Relaxed structures: GaAlNAs

A uniaxial stress strained GaAlNAs along [0001]. Positive strain is tensile. Indices refer to the conventional cell of the ordered crystal (R3m). The atoms and the rest of the lattice relaxed, so that the only stress is the imposed one.

GaAlNAs (R3m), -1% uniaxial strain along [0001], relaxed in PBE (VASP):
{"group": "R3m", "cell": {"a": 3.558, "c": 18.066}, "sites": [["Al", "3a", 0, 0, 0.0155], ["As", "3a", 0, 0, 0.8788], ["Ga", "3a", 0, 0, 0.4829], ["N", "3a", 0, 0, 0.3729]]}

GaAlNAs (R3m), -0.5% uniaxial strain along [0001], relaxed in PBE (VASP):
{"group": "R3m", "cell": {"a": 3.553, "c": 18.157}, "sites": [["Al", "3a", 0, 0, 0.0154], ["As", "3a", 0, 0, 0.8789], ["Ga", "3a", 0, 0, 0.4827], ["N", "3a", 0, 0, 0.373]]}

GaAlNAs (R3m), +0.5% uniaxial strain along [0001], relaxed in PBE (VASP):
{"group": "R3m", "cell": {"a": 3.544, "c": 18.339}, "sites": [["Al", "3a", 0, 0, 0.0152], ["As", "3a", 0, 0, 0.879], ["Ga", "3a", 0, 0, 0.4825], ["N", "3a", 0, 0, 0.3733]]}

GaAlNAs (R3m), +1% uniaxial strain along [0001], relaxed in PBE (VASP):
{"group": "R3m", "cell": {"a": 3.54, "c": 18.431}, "sites": [["Al", "3a", 0, 0, 0.0152], ["As", "3a", 0, 0, 0.8791], ["Ga", "3a", 0, 0, 0.4823], ["N", "3a", 0, 0, 0.3734]]}

GaAlNAs (R3m), +1% uniaxial strain along [0001], other dimensions held, relaxed in PBE (VASP):
{"group": "R3m", "cell": {"a": 3.549, "c": 18.431}, "sites": [["Al", "3a", 0, 0, 0.9848], ["As", "3a", 0, 0, 0.1211], ["Ga", "3a", 0, 0, 0.5176], ["N", "3a", 0, 0, 0.6265]]}
